Computed properties of Nb4Ni3Rh5 (Pm)

This crystal was modelled from NbCo2 (P63/mmc) by replacing 37.5% of the Co by Ni in an ordered pattern, then replacing Co by Rh.

How was it computed?
We optimised the atoms and lattice with plane-wave r2SCAN in VASP, keeping the symmetry. For comparison we relaxed it with the machine-learned potential SevenNet-0.

Computing times, on virtual CPUs of a shared Intel Xeon server
Method | k-points | One run
r2SCAN (VASP) | 8×8×4 | 6.1 min on 16 CPUs
SevenNet-0 | n/a | under 1 s on 1 CPU
One run is the wall time to compute the 12-atom cell from scratch, at fixed geometry with those k-points, plus any analysis of its bands, orbitals and charges, which differs between methods.

The properties listed below are for a state with no moment on Ni. The density of states is a broadened average over interpolated bands, and can be 20% or more from the value at the Fermi level itself.

What does the calculation predict?
Method | Formation energy (eV/atom) | Volume per atom (Å³) | Bulk modulus (GPa) | Density of states within 0.4 eV of E_F (states/eV per atom)
r2SCAN | −0.260 | 14.40 | n/a | 1.07
SevenNet-0 | −0.274 | 14.66 | 210 | n/a

It has no band gap in r2SCAN, and the states at the Fermi level are mainly Nb d, Rh d and Ni d.

What is known of its stability?
At 0 K, SevenNet-0 finds no imaginary vibration in a supercell of 48 atoms.

Where are the atoms?
data_Nb4Ni3Rh5
_symmetry_space_group_name_H-M 'Pm'
_symmetry_Int_Tables_number 6
_cell_length_a 4.846
_cell_length_b 8.226
_cell_length_c 4.912
_cell_angle_alpha 90
_cell_angle_beta 118.06
_cell_angle_gamma 90
loop_
_atom_site_label
_atom_site_fract_x
_atom_site_fract_y
_atom_site_fract_z
Rh1 0.0186 0.2523 0.0123
Ni1 0.239 0 0.9137
Ni2 0.8687 0.5 0.1958
Rh2 0.7905 0.5 0.6504
Rh3 0.0962 0 0.3585
Rh4 0.6646 0 0.7763
Ni3 0.3439 0.5 0.1145
Nb1 0.6554 0.1927 0.3253
Nb2 0.3245 0.3163 0.6579